Relaxed structures: SnZnS2

In a sheet of SnZnS2, every S atom was replaced by O or Se. Each began in the structure of SnZnS2, and the atoms and the in-plane lattice relaxed within its symmetry.

A sheet of SnZnS2, relaxed in r2SCAN (VASP):
4
Lattice="3.8282 0 0 -1.9141 3.3153 0 0 0 17.7792" pbc="T T F"
S 0 0 6.527
Zn 0 2.21 6.861
Sn 0 2.21 9.924
S 0 0 11.314

A sheet of SnZnO2, relaxed in r2SCAN (VASP):
4
Lattice="3.2791 0 0 -1.6396 2.8398 0 0 0 16.9649" pbc="T T F"
O 0 0 6.343
Zn 0 1.893 6.396
Sn 0 1.893 9.661
O 0 0 10.672

A sheet of SnZnO2, relaxed in PBE (GPAW):
4
Lattice="3.3124 0 0 -1.6562 2.8686 0 0 0 16.9649" pbc="T T F"
O 0 0 6.312
Zn 0 1.912 6.372
Sn 0 1.912 9.686
O 0 0 10.702

A sheet of SnZnSe2, relaxed in PBE (GPAW):
4
Lattice="4.0426 0 0 -2.0213 3.501 0 0 0 18.1107" pbc="T T F"
Se 0 0 6.541
Zn 0 2.334 7.099
Sn 0 2.334 10
Se 0 0 11.476

A sheet of SnZnSe2, held on the lattice of SnZnS2, relaxed in r2SCAN (VASP):
4
Lattice="3.828 0 0 -1.914 3.3152 0 0 0 17.7792" pbc="T T F"
Se 0 0 6.315
Zn 0 2.21 7.027
Sn 0 2.21 9.867
Se 0 0 11.417

A sheet of SnZnSe2, held on the lattice of SnZnS2, relaxed in PBE (GPAW):
4
Lattice="3.8678 0 0 -1.9339 3.3496 0 0 0 17.7792" pbc="T T F"
Se 0 0 6.285
Zn 0 2.233 7.013
Sn 0 2.233 9.883
Se 0 0 11.445
